Relaxed structures: La2Cu6P3

Films of La2Cu6P3 with (10-10) faces were cut to different thicknesses. Each has the bulk's composition, and bare surfaces. Indices refer to the conventional cell of the ordered crystal (P-62m). The in-plane lattice was held at the bulk's, and all atoms relaxed.

La2Cu6P3 (P-62m), relaxed in PBEsol:
{"group": "P-62m", "cell": {"a": 7.138, "c": 3.958}, "sites": [["Cu", "3f", 0, 0.805, 0], ["Cu", "3g", 0, 0.2863, 0.5], ["La", "2c", "1/3", "2/3", 0], ["P", "3g", 0, 0.6366, 0.5]]}

The (10-10) surface of La2Cu6P3 (P-62m), 6.2 Å film, relaxed in r2SCAN:
11
Lattice="7.2218 0 0 0 3.9975 0 0 0 17.4907" pbc="T T F"
P 2.278 1.999 6.537
La 0.096 0 6.689
Cu 4.408 1.999 7.434
Cu 2.934 0 7.475
Cu 5.094 0 8.745
Cu 1.576 1.999 8.745
P 6.397 1.999 8.745
Cu 2.934 0 10.016
Cu 4.408 1.999 10.056
La 0.096 0 10.802
P 2.278 1.999 10.954

The (10-10) surface of La2Cu6P3 (P-62m), 6.2 Å film, relaxed in PBEsol:
11
Lattice="7.1381 0 0 0 3.9575 0 0 0 17.4907" pbc="T T F"
P 2.247 1.979 6.54
La 0.075 0 6.707
Cu 4.377 1.979 7.419
Cu 2.892 0 7.483
Cu 5.044 0 8.745
Cu 1.559 1.979 8.745
P 6.337 1.979 8.745
Cu 2.892 0 10.007
Cu 4.377 1.979 10.072
La 0.075 0 10.783
P 2.247 1.979 10.951

The (10-10) surface of La2Cu6P3 (P-62m), 12.4 Å film, relaxed in r2SCAN:
22
Lattice="7.2218 0 0 0 3.9975 0 0 0 23.6724" pbc="T T F"
P 2.199 1.999 6.489
La 0.052 0 6.711
Cu 2.958 0 7.223
Cu 4.023 1.999 8.057
P 6.365 1.999 8.712
Cu 1.551 1.999 8.758
Cu 5.168 0 8.866
Cu 2.966 0 9.75
Cu 4.731 1.999 10.532
La 0.092 0 10.878
P 2.393 1.999 10.939
P 6.004 1.999 12.734
La 3.703 0 12.794
Cu 1.12 1.999 13.141
Cu 6.577 0 13.923
Cu 1.557 0 14.806
Cu 5.162 1.999 14.914
P 2.754 1.999 14.961
Cu 0.413 1.999 15.616
Cu 6.569 0 16.45
La 3.663 0 16.961
P 5.81 1.999 17.183

The (10-10) surface of La2Cu6P3 (P-62m), 12.4 Å film, relaxed in PBEsol:
22
Lattice="7.1381 0 0 0 3.9575 0 0 0 23.6724" pbc="T T F"
P 2.157 1.979 6.527
La 0.027 0 6.764
Cu 2.922 0 7.248
Cu 3.988 1.979 8.084
Cu 1.52 1.979 8.782
P 6.299 1.979 8.754
Cu 5.12 0 8.909
Cu 2.921 0 9.772
Cu 4.698 1.979 10.573
La 0.099 0 10.892
P 2.37 1.979 10.949
P 5.939 1.979 12.724
La 3.668 0 12.78
Cu 1.129 1.979 13.099
Cu 6.49 0 13.9
Cu 1.551 0 14.764
P 2.73 1.979 14.918
Cu 5.09 1.979 14.89
Cu 0.419 1.979 15.588
Cu 6.491 0 16.425
La 3.596 0 16.908
P 5.726 1.979 17.145

The (10-10) surface of La2Cu6P3 (P-62m), 18.5 Å film, relaxed in r2SCAN:
33
Lattice="7.2218 0 0 0 3.9975 0 0 0 29.8541" pbc="T T F"
P 2.232 1.999 6.368
La 0.096 0 6.623
Cu 3.029 0 7.07
Cu 4.038 1.999 7.985
Cu 1.567 1.999 8.625
P 6.401 1.999 8.64
Cu 5.218 0 8.747
Cu 3.004 0 9.61
Cu 4.77 1.999 10.448
La 0.133 0 10.824
P 2.45 1.999 10.759
P 5.874 1.999 12.617
La 3.556 0 12.777
Cu 0.803 1.999 13.491
Cu 6.415 0 13.732
Cu 1.375 0 14.927
P 2.662 1.999 14.927
Cu 5.122 1.999 14.927
Cu 6.415 0 16.122
Cu 0.803 1.999 16.363
La 3.556 0 17.077
P 5.874 1.999 17.237
La 0.133 0 19.03
P 2.45 1.999 19.095
Cu 4.77 1.999 19.406
Cu 3.004 0 20.244
Cu 5.218 0 21.107
Cu 1.567 1.999 21.229
P 6.401 1.999 21.214
Cu 4.038 1.999 21.87
Cu 3.029 0 22.784
La 0.096 0 23.231
P 2.232 1.999 23.486

The (10-10) surface of La2Cu6P3 (P-62m), 18.5 Å film, relaxed in PBEsol:
33
Lattice="7.1381 0 0 0 3.9575 0 0 0 29.8541" pbc="T T F"
P 2.148 1.979 6.517
La 0.019 0 6.752
Cu 2.902 0 7.255
Cu 3.961 1.979 8.099
P 6.283 1.979 8.731
Cu 1.51 1.979 8.773
Cu 5.107 0 8.881
Cu 2.926 0 9.787
Cu 4.679 1.979 10.572
La 0.087 0 10.865
P 2.351 1.979 10.951
P 5.879 1.979 12.689
La 3.595 0 12.839
Cu 1.046 1.979 13.198
Cu 6.455 0 13.734
Cu 1.431 0 14.927
P 2.65 1.979 14.927
Cu 5.093 1.979 14.927
Cu 6.455 0 16.12
Cu 1.046 1.979 16.656
La 3.595 0 17.015
P 5.879 1.979 17.165
P 2.351 1.979 18.903
La 0.087 0 18.989
Cu 4.679 1.979 19.282
Cu 2.926 0 20.067
Cu 5.107 0 20.974
Cu 1.51 1.979 21.081
P 6.283 1.979 21.124
Cu 3.961 1.979 21.755
Cu 2.902 0 22.599
La 0.019 0 23.102
P 2.148 1.979 23.337
